Relaxed structures: ZrGeTe4

Films of ZrGeTe4 with (110) faces were cut to different thicknesses. Each has the bulk's composition, and bare surfaces. The in-plane lattice was held at the bulk's, and all atoms relaxed.

ZrGeTe4 (Cmc21), relaxed in PBE (VASP):
{"group": "Cmc2_1", "cell": {"a": 4.031, "b": 17.166, "c": 11.128}, "sites": [["Ge", "4a", 0, 0.2294, 0.0359], ["Te", "4a", 0, 0.0306, 0.7584], ["Te", "4a", 0, 0.1073, 0.54], ["Te", "4a", 0, 0.2754, 0.8008], ["Te", "4a", 0, 0.3742, 0.4998], ["Zr", "4a", 0, 0.3432, 0.2261]]}

The (110) surface of ZrGeTe4 (Cmc21), 3.8 Å film, relaxed in PBE (VASP):
12
Lattice="11.1286 0 0 0 8.8146 0 0 0 15.9561" pbc="T T F"
Te 0.861 2.679 5.74
Te 6.726 4.145 6.012
Te 5.284 0.817 6.963
Zr 2.698 2.054 7.701
Te 3.109 8.133 7.889
Ge 10.692 3.212 7.958
Ge 5.128 3.477 7.998
Te 8.673 7.371 8.068
Zr 8.262 4.635 8.255
Te 10.848 5.872 8.993
Te 1.161 2.544 9.944
Te 6.425 4.01 10.217

The (110) surface of ZrGeTe4 (Cmc21), 7.7 Å film, relaxed in PBE (VASP):
24
Lattice="11.1286 0 0 0 8.8146 0 0 0 19.8034" pbc="T T F"
Te 0.226 1.924 6.134
Te 7.776 3.26 6.673
Zr 2.751 1.917 7.23
Ge 5.265 3.269 7.265
Te 10.765 6.241 7.379
Te 8.327 7.383 7.823
Te 2.371 8.085 8.184
Te 5.05 0.536 8.467
Ge 10.858 2.819 8.655
Zr 8.636 4.822 9.069
Te 5.56 4.951 9.31
Te 2.28 3.518 9.391
Te 7.844 2.109 10.413
Te 11.124 0.675 10.493
Zr 3.071 0.804 10.735
Ge 5.294 2.807 11.148
Te 10.615 5.091 11.336
Te 7.935 6.356 11.619
Te 2.763 7.058 11.981
Te 5.201 8.2 12.424
Ge 10.829 2.358 12.538
Zr 8.315 3.709 12.574
Te 2.212 2.367 13.13
Te 5.79 3.703 13.669

The (110) surface of ZrGeTe4 (Cmc21), 11.5 Å film, relaxed in PBE (VASP):
36
Lattice="11.1286 0 0 0 8.8146 0 0 0 23.6507" pbc="T T F"
Te 0.203 1.754 6.104
Te 7.815 3.055 6.692
Zr 2.746 1.808 7.161
Ge 5.286 3.176 7.2
Te 10.789 6.044 7.342
Te 8.374 7.195 7.805
Te 2.384 7.977 8.14
Te 5.08 0.52 8.42
Ge 10.789 2.641 8.625
Zr 8.659 4.626 9.089
Te 5.59 4.877 9.245
Te 2.218 3.472 9.265
Te 11.093 0.477 10.359
Zr 3.018 0.817 10.603
Te 7.862 2.148 10.681
Ge 5.202 2.74 10.962
Te 10.639 5.043 11.283
Te 8.178 6.255 11.638
Te 2.614 7.123 12.013
Te 5.075 8.335 12.368
Ge 10.766 1.823 12.688
Te 2.297 2.415 12.969
Zr 8.582 3.747 13.047
Te 5.529 4.087 13.292
Te 7.782 1.092 14.386
Te 0.026 8.502 14.406
Zr 3.095 8.753 14.562
Ge 5.225 1.923 15.026
Te 10.644 4.044 15.231
Te 7.948 5.401 15.511
Te 2.81 6.183 15.845
Te 5.225 7.334 16.308
Ge 10.851 1.388 16.451
Zr 8.31 2.756 16.49
Te 2.251 1.508 16.959
Te 5.767 2.81 17.547
